Orthorhombic TiTaMo2 from first principles

This crystal was built from TiWMo2 (Cmm2; itself made from W by substitution) by replacing W by Ta.

Structure relaxed by PBEsol in the program VASP. Relaxed separately: the machine-learned potential PET-OMat-S.

Computing times, on virtual CPUs of a shared server
Method | k-points | One run
PBEsol (VASP) | 15×15×5 | not given
rSCAN (GPAW) | 15×15×5 | 8 min on 2 CPUs
PET-OMat-S | n/a | under 1 s on 1 CPU
One run is the wall time to compute the 4-atom cell from scratch, at fixed geometry with those k-points, plus any analysis of its bands, orbitals and charges, which differs between methods.

The plasma energy is the unscreened one, from the bands' slopes on the Fermi surface, which was sampled on a fine grid of its own, and not on the k-mesh. It is not the plasmon's energy, which is shifted by transitions between bands. Among metals that have been measured, Drude fits to optical data mostly come within 10% of such values for simple and noble metals. They are up to about 40% lower for transition metals and their compounds, and lower still for strongly correlated ones. The mean over directions is a root mean square. Spin-orbit coupling can matter with Ta: in tests on metals with 5d elements, it lowered the plasma energy by 5% typically and 17% at most. The product ρλ of resistivity and mean free path follows from the Fermi surface alone, which was sampled on a fine grid of its own, and not on the k-mesh. It assumes one mean free path λ for all electrons, and gives neither ρ nor λ by itself. The smaller it is, the less resistivity a thin film's or wire's surfaces add. As a guide to real films it is rough: among metals that have been measured, fits to resistivity against thickness match it for some, and are larger for most, at times tenfold. The mean over directions is a harmonic one. Spin-orbit coupling can matter with Ta: in tests on W and Pt, it raised ρλ by 10 to 25%.

The crystal is orthorhombic (Cmm2). Its primitive cell in POSCAR format:
TiTaMo2
1.0
1.584 -2.2787 0
1.584 2.2787 0
0 0 8.8805
Ti Mo Ta
1 2 1
Direct
0.5 0.5 0.7406
0 0 0.4976
0.5 0.5 0.2575
0 0 0.0042

Property | PBEsol | PET-OMat-S
Formation energy (eV/atom) | −0.040 | −0.037
Volume per atom (Å³) | 16.03 | 16.59
Drude plasma energy (mean over directions), in eV | 6.16 | n/a
Resistivity times mean free path, ρλ (mean over directions), in 10⁻¹⁶ Ω m² | 6.62 | n/a

It has no band gap in PBEsol, and the states at the Fermi level are mainly Ti d and Mo d.

At 0 K, PET-OMat-S finds no imaginary vibration in a supercell of 64 atoms.